Relaxed structures: TiSn2S6

In TiSn2S6, a fraction x of the Sn atoms was replaced by Zr. Every composition used one cell of 9 atoms with 2 of these sites, and the atoms and the lattice relaxed.

TiSn2S6 (C2/m), relaxed in HSE06+D3(BJ) (our DFT code):
{"group": "C2/m", "cell": {"a": 12.866, "b": 3.538, "c": 8.456, "beta": 104.25}, "sites": [["S", "4i", 0.0225, 0.5, 0.2959], ["S", "4i", 0.1328, 0, 0.0191], ["S", "4i", 0.1919, 0, 0.6409], ["Sn", "4i", 0.1653, 0, 0.3291], ["Ti", "2b", 0, 0.5, 0]]}

TiZrSnS6 (Cm), relaxed in rVV10 (our DFT code):
{"group": "Cm", "cell": {"a": 13.162, "b": 3.63, "c": 8.743, "beta": 104.55}, "sites": [["S", "2a", 0.0304, 0.5, 0.2972], ["S", "2a", 0.1259, 0, 0.0155], ["S", "2a", 0.1887, 0, 0.6272], ["S", "2a", 0.314, 0.5, 0.3562], ["S", "2a", 0.3645, 0.5, 0.9854], ["S", "2a", 0.4751, 0, 0.7153], ["Sn", "2a", 0.3325, 0.5, 0.6738], ["Ti", "2a", 0.4942, 0, 0.0171], ["Zr", "2a", 0.1747, 0, 0.3123]]}

TiZrSnS6 (Cm), relaxed in vdW-DF2 (VASP):
{"group": "Cm", "cell": {"a": 13.567, "b": 3.704, "c": 9.037, "beta": 105.46}, "sites": [["S", "2a", 0.0333, 0.5, 0.293], ["S", "2a", 0.1232, 0, 0.02], ["S", "2a", 0.1908, 0, 0.6216], ["S", "2a", 0.3108, 0.5, 0.3566], ["S", "2a", 0.3666, 0.5, 0.983], ["S", "2a", 0.4727, 0, 0.7195], ["Sn", "2a", 0.3327, 0.5, 0.6755], ["Ti", "2a", 0.4934, 0, 0.0197], ["Zr", "2a", 0.1764, 0, 0.3111]]}

TiZrSnS6 (Cm), relaxed in HSE06+D3(BJ) (our DFT code):
{"group": "Cm", "cell": {"a": 12.805, "b": 3.538, "c": 8.455, "beta": 104.33}, "sites": [["S", "2a", 0.0277, 0.5, 0.2979], ["S", "2a", 0.1279, 0, 0.013], ["S", "2a", 0.189, 0, 0.6334], ["S", "2a", 0.3159, 0.5, 0.3584], ["S", "2a", 0.3633, 0.5, 0.9851], ["S", "2a", 0.4748, 0, 0.7102], ["Sn", "2a", 0.3322, 0.5, 0.6738], ["Ti", "2a", 0.496, 0, 0.0117], ["Zr", "2a", 0.1732, 0, 0.3165]]}

TiZrSnS6 (Cm), relaxed in LDA (CP2K):
{"group": "Cm", "cell": {"a": 12.728, "b": 3.521, "c": 8.414, "beta": 104.14}, "sites": [["S", "2a", 0.0279, 0.5, 0.3006], ["S", "2a", 0.1277, 0, 0.0118], ["S", "2a", 0.1874, 0, 0.6314], ["S", "2a", 0.3159, 0.5, 0.3541], ["S", "2a", 0.3634, 0.5, 0.9879], ["S", "2a", 0.4767, 0, 0.7122], ["Sn", "2a", 0.3326, 0.5, 0.6732], ["Ti", "2a", 0.4953, 0, 0.0157], ["Zr", "2a", 0.1732, 0, 0.3133]]}

TiZr2S6 (C2/m), relaxed in r2SCAN+D3(BJ) (our DFT code):
{"group": "C2/m", "cell": {"a": 13.155, "b": 3.591, "c": 8.505, "beta": 104.94}, "sites": [["S", "4i", 0.0249, 0.5, 0.2929], ["S", "4i", 0.1304, 0, 0.0193], ["S", "4i", 0.1923, 0, 0.6377], ["Ti", "2b", 0, 0.5, 0], ["Zr", "4i", 0.1663, 0, 0.3264]]}

TiZr2S6 (C2/m), relaxed in vdW-DF2 (VASP):
{"group": "C2/m", "cell": {"a": 13.599, "b": 3.7, "c": 8.79, "beta": 105.27}, "sites": [["S", "4i", 0.0275, 0.5, 0.2909], ["S", "4i", 0.1291, 0, 0.0219], ["S", "4i", 0.1944, 0, 0.6354], ["Ti", "2b", 0, 0.5, 0], ["Zr", "4i", 0.1667, 0, 0.326]]}

TiZr2S6 (C2/m), relaxed in HSE06+D3(BJ) (our DFT code):
{"group": "C2/m", "cell": {"a": 12.78, "b": 3.539, "c": 8.311, "beta": 103.87}, "sites": [["S", "4i", 0.0216, 0.5, 0.2956], ["S", "4i", 0.1331, 0, 0.016], ["S", "4i", 0.1893, 0, 0.6408], ["Ti", "2b", 0, 0.5, 0], ["Zr", "4i", 0.1662, 0, 0.3266]]}

TiZr2S6 (C2/m), relaxed in LDA (CP2K):
{"group": "C2/m", "cell": {"a": 12.724, "b": 3.506, "c": 8.241, "beta": 104.15}, "sites": [["S", "4i", 0.0208, 0.5, 0.2971], ["S", "4i", 0.1336, 0, 0.0153], ["S", "4i", 0.189, 0, 0.6421], ["Ti", "2b", 0, 0.5, 0], ["Zr", "4i", 0.1656, 0, 0.3267]]}
